Computed properties of LiCo2GaO4 (I-42m)

This crystal was modelled from LiZn2GaO4 (I-42m) by replacing Zn by Co.

How was it computed?
We optimised the atoms and lattice with plane-wave HSE06 in our DFT code, keeping the symmetry. We then ran LDA+U (GPAW; U = 3.3 eV on Co 3d, U = 3.9 eV on Mn 3d) on the result. For comparison we relaxed it with r2SCAN (our DFT code).

Computing times, on virtual CPUs of a shared AMD EPYC server
Method | k-points | One run
HSE06 (our DFT code) | 7×7×7 | 1.7 min on 6 CPUs
r2SCAN (our DFT code) | 7×7×7 | 82 s on 1 CPU
LDA+U (GPAW) | 7×7×7 | not given
mBJ (VASP) | 7×7×7 | not given
TASK (VASP) | 7×7×7 | not given
HISS (our DFT code) | 4×4×4 | 2.7 min on 1 CPU
PBEsol+DMFT (w2dynamics) | 12×12×12 | not given
One run is the wall time to compute the 8-atom cell from scratch, at fixed geometry with those k-points, plus any analysis of its bands, orbitals and charges, which differs between methods. Semilocal runs correct the energies, forces and stresses of HISS (our DFT code) for a coarse k-mesh, and a single run's time leaves them out. DMFT's k-points and times are for primitive cells, which can have fewer atoms, and one run covers its bands and all the iterations of its loop.

Bulk LiCo2GaO4 was computed with parallel spins. At its relaxed geometry under PBEsol, the lower of two antiparallel starts ends about 85 meV per magnetic atom lower, so the moment, gap and stability given are not the ground state's.

Where are the atoms?
The crystal is tetragonal (I-42m). Its primitive cell in extended XYZ format, in Å:
8
Lattice="-2.2596 2.2596 4.4835 2.2596 -2.2596 4.4835 2.2596 2.2596 -4.4835" pbc="T T T"
Li 0 0 0
O 1.068 -1.068 3.407
O 1.191 1.191 1.077
O -1.068 1.068 3.407
O 1.068 1.068 5.56
Co 2.26 0 2.242
Co 0 2.26 2.242
Ga 0 0 4.484

What does the calculation predict?
Property | Method and value
Band gap (eV) | HSE06 gives 2.73, r2SCAN gives 0.89, LDA+U gives 1.24
Formation energy (eV/atom) | HSE06 gives −1.809, r2SCAN gives −1.625
Spin moment per atom (μB) | HSE06 gives 0.75, r2SCAN gives 0.75, LDA+U gives 0.75
Volume per atom (Å³) | HSE06 gives 11.45, r2SCAN gives 11.26

The hybrid HISS in our DFT code disagrees on the band gap, giving 3.97 eV. PBEsol in our DFT code disagrees on the band gap, giving 0.00 eV. Dynamical mean-field theory (PBEsol+DMFT in w2dynamics; U = 8.1 eV and J = 0.88 eV on Co d; a static U of 8 eV on O p) describes the paramagnet at 600 K. Such results depend on U and J, and a gap is typically 0.6 eV off. The paramagnet is an insulator, whose gap is set by a wide band with few states. It has a gap of about 3.3 eV and unscreened d moments of up to 2.9 μB.

What is known of its stability?
At 0 K, HSE06 finds no imaginary vibration at the zone centre.